Crystal record: ScZr2Al (P4/mmm)

ScZr2Al was modelled from MgZr2Al (P4/mmm) by replacing Mg by Sc.

How was it computed?
VASP relaxed the cell in r2SCAN, with PBE PAW potentials (Al, Sc_sv, Zr_sv), a 450 eV cutoff, Gaussian smearing of 0.1 eV. A copy was also relaxed with PBEsol (VASP).

Computing times, on virtual CPUs of a shared AMD EPYC server
Method | k-points | One run
r2SCAN (VASP) | 12×12×4 | 3.8 min on 1 CPU
PBEsol (VASP) | 12×12×4 | 76 s on 1 CPU
r2SCAN+rVV10 (VASP) | 12×12×4 | 4.1 min on 1 CPU
HSE06 (VASP) | 10×10×4 | 5.4 min on 16 CPUs
HSE12s (VASP) | 10×10×4 | 6.3 min on 16 CPUs
One run is the wall time to compute the 4-atom cell from scratch, at fixed geometry with those k-points, plus any analysis of its bands, orbitals and charges, which differs between methods. HSE06 (VASP) takes its exact exchange from every second k-point along each axis. HSE12s (VASP) takes its exact exchange from every second k-point along each axis.

The thermal expansion is from quasi-harmonic theory to first order, for the perfect crystal. Against 74 measured crystals, r2SCAN's mean coefficient was typically 10% off, and one time in ten 30% or more. PBEsol's was no worse, at 9% and 21%. The phonons were computed in supercells, with k-meshes of their own and a smearing of 0.3 eV. The learned potential's expansion is only a rough guide: typically 10% off PBEsol's, and at times a third or more. A metal's electrons add a small part, which the learned potential leaves out. The heat capacity is that of harmonic phonons and any free electrons at the static lattice, with the work of expansion. Against 65 measured crystals, the heat capacity in r2SCAN or PBEsol was typically 1.5% off, and one time in ten 5% or more.

Where are the atoms?
The crystal is tetragonal (P4/mmm). Its primitive cell in POSCAR format:
ScZr2Al
1.0
3.1116 0 0
0 3.1116 0
0 0 8.9233
Sc Al Zr
1 1 2
Direct
0 0 0
0 0 0.5
0.5 0.5 0.2748
0.5 0.5 0.7252

What is known of its stability?
At 0 K, r2SCAN finds no imaginary vibration at the zone centre.

What does the calculation predict?
Property | r2SCAN | PBEsol
Formation energy (eV/atom) | −0.220 | −0.209
Volume per atom (Å³) | 21.60 | 20.82
Mean linear thermal expansion coefficient at 300 K (10⁻⁶/K) | 8.19 | 8.79
Heat capacity at constant pressure at 300 K (J/(K·mol of atoms)) | 24.4 | 24.5

It has no band gap in r2SCAN. It has none in HSE06 or HSE12s either. The machine-learned potential PET-OMAD-S disagrees on the mean linear thermal expansion coefficient at 300 K, giving 5.54 × 10⁻⁶/K.